Relaxed structures: InScAl2N4

In InScAl2N4, every Sc atom was replaced by B or Y. Each began in the structure of InScAl2N4, and the atoms and the lattice relaxed within its symmetry.

InYAl2N4 (Pmm2), held on the lattice of InScAl2N4, relaxed in PBE (VASP):
{"group": "Pmm2", "cell": {"a": 3.46, "b": 4.527, "c": 6.196}, "sites": [["Al", "1b", 0, 0.5, 0.3244], ["Al", "1c", 0.5, 0, 0.1795], ["In", "1a", 0, 0, 0.6514], ["N", "1a", 0, 0, 0.3044], ["N", "1b", 0, 0.5, 0.6245], ["N", "1c", 0.5, 0, 0.8721], ["N", "1d", 0.5, 0.5, 0.2017], ["Y", "1d", 0.5, 0.5, 0.8421]]}
